Crystal record: K2Mg2AsP (P21/m)

This crystal was modelled from KMgP (P4/nmm) by making a 2 + 2 superlattice of P and As (100) planes.

VASP relaxed the cell in r2SCAN, with PBE PAW potentials (Mg, P, K_sv, As), a 450 eV cutoff, Gaussian smearing of 0.02 eV. That geometry also served for G0W0@HSE06 (VASP).

Computing times, on virtual CPUs of a shared Intel Xeon server
Method | k-points | One run
r2SCAN (VASP) | 6×3×3 | 5.3 min on 1 CPU
rMGGAC (VASP) | 6×3×3 | 25 min on 2 CPUs
LAK (VASP) | 6×3×3 | 7.5 min on 1 CPU
HSE06 (VASP) | 3×2×2 | 5.2 min on 2 CPUs
G0W0@HSE06 (VASP) | 3×2×1 | 15 min on 16 CPUs
evGW0@PBEsol (VASP) | 3×2×1 | 7.8 min on 16 CPUs
One run is the wall time to compute the 12-atom cell from scratch, at fixed geometry with those k-points, plus any analysis of its bands, orbitals and charges, which differs between methods.

The G0W0@HSE06 gap is rough, as its basis and k-mesh aren't fully converged. The formation energy's elemental references include orthorhombic P. For the thermal conductivity, force constants were fitted to randomly displaced supercells, with k-meshes of their own, for the phonons' Boltzmann equation with three-phonon, four-phonon and isotope scattering. The crystal is perfect, ordered and at its 0 K volume, and conduction and scattering by electrons are left out. With r2SCAN or PBEsol, half of about 90 measured crystals came within a fifth and nine in ten within a factor of 2, not counting the softest and most anharmonic, for which no value is given. Heat that tunnels between modes is added, by Wigner's formula. Where no program gave Born charges under r2SCAN, PBEsol's were used, which in eleven tests changed a value by up to 4%. A random alloy can conduct several times less than an ordered one, and tens of times less if its masses differ widely. A learned potential lacks long-range dipole forces, and is typically 10 to 25% from DFT.

Property | r2SCAN | G0W0@HSE06
Band gap (eV) | 2.01 | 2.59
Formation energy (eV/atom) | −0.830 | n/a
Volume per atom (Å³) | 25.80 | n/a
Mean lattice thermal conductivity at 300 K (W/(m K)) | 3.62 | n/a

In r2SCAN the gap is nearly direct in this ordered cell; the valence edge is mainly As p and P p; the conduction edge is mainly As s, P s and K s. The self-consistent evGW0@PBEsol in the program VASP gives a band gap of 2.32 eV. The machine-learned potential PET-OMAD-S disagrees on the mean lattice thermal conductivity at 300 K, giving 2.51 W/(m K).

At 0 K, r2SCAN finds no imaginary vibration at the zone centre.

The crystal is monoclinic, P21/m (No. 11), with a = 7.668 Å, b = 4.493 Å, c = 8.986 Å, β = 90.0°. Its sites are Mg 2e (0.001, 1/4, 0.122), 2e (0.001, 3/4, 0.372); As 2e (0.807, 1/4, 0.374); P 2e (0.182, 3/4, 0.124); K 2e (0.357, 1/4, 0.372), 2e (0.361, 1/4, 0.878).